Relaxed structures: LaCO

Films of LaCO with (010) faces were cut to different thicknesses. Each has the bulk's composition, and bare surfaces. Indices refer to the conventional cell of the ordered crystal (C2/m). The in-plane lattice was held at the bulk's, and all atoms relaxed.

LaCO (C2/m), relaxed in r2SCAN (VASP):
{"group": "C2/m", "cell": {"a": 7.081, "b": 3.997, "c": 7.345, "beta": 95.52}, "sites": [["C", "4i", 0.041, 0, 0.9282], ["La", "4i", 0.1842, 0.5, 0.7078], ["O", "4i", 0.1522, 0.5, 0.3793]]}

The (010) surface of LaCO (C2/m), 4.0 Å film, relaxed in r2SCAN (VASP):
12
Lattice="7.3454 0.0096 0 -0.6863 7.0458 0 0 0 14.9828" pbc="T T F"
C 0.276 3.419 6.469
C 6.383 3.636 6.469
O 2.761 1.049 6.579
O 3.898 6.006 6.579
La 5.057 1.236 6.753
La 1.602 5.82 6.753
La 1.945 2.297 8.23
La 4.714 4.759 8.23
O 4.241 2.483 8.404
O 2.418 4.572 8.404
C 6.727 0.113 8.513
C -0.067 6.942 8.513

The (010) surface of LaCO (C2/m), 5.9 Å film, relaxed in r2SCAN (VASP):
18
Lattice="7.3454 0.0096 0 -0.6863 7.0458 0 0 0 16.9655" pbc="T T F"
C 0.285 3.493 6.427
C 6.374 3.562 6.427
O 2.703 1.001 6.64
La 4.949 1.275 6.604
La 1.71 5.78 6.604
O 3.956 6.055 6.64
C 6.809 0.334 8.483
La 1.82 2.268 8.483
O 4.291 2.42 8.483
O 2.368 4.635 8.483
La 4.839 4.787 8.483
C -0.15 6.721 8.483
O 2.703 1.001 10.325
O 3.956 6.055 10.325
La 4.949 1.275 10.361
La 1.71 5.78 10.361
C 0.285 3.493 10.539
C 6.374 3.562 10.539

The (010) surface of LaCO (C2/m), 7.9 Å film, relaxed in r2SCAN (VASP):
24
Lattice="7.3454 0.0096 0 -0.6863 7.0458 0 0 0 18.9483" pbc="T T F"
C 0.283 3.463 6.418
C 6.377 3.593 6.418
O 2.735 1.017 6.624
La 4.99 1.279 6.647
La 1.669 5.776 6.647
O 3.924 6.038 6.624
C 6.8 0.316 8.428
La 1.887 2.264 8.38
La 4.772 4.792 8.38
C -0.14 6.74 8.428
O 4.328 2.435 8.503
O 2.331 4.621 8.503
O 2.674 1.098 10.445
O 3.985 5.958 10.445
C 0.203 3.217 10.52
C 6.456 3.839 10.52
La 5.116 1.269 10.568
La 1.544 5.787 10.568
La 2.013 2.253 12.302
O 4.267 2.515 12.324
O 2.392 4.54 12.324
La 4.647 4.802 12.302
C 6.72 0.07 12.531
C -0.061 6.985 12.531
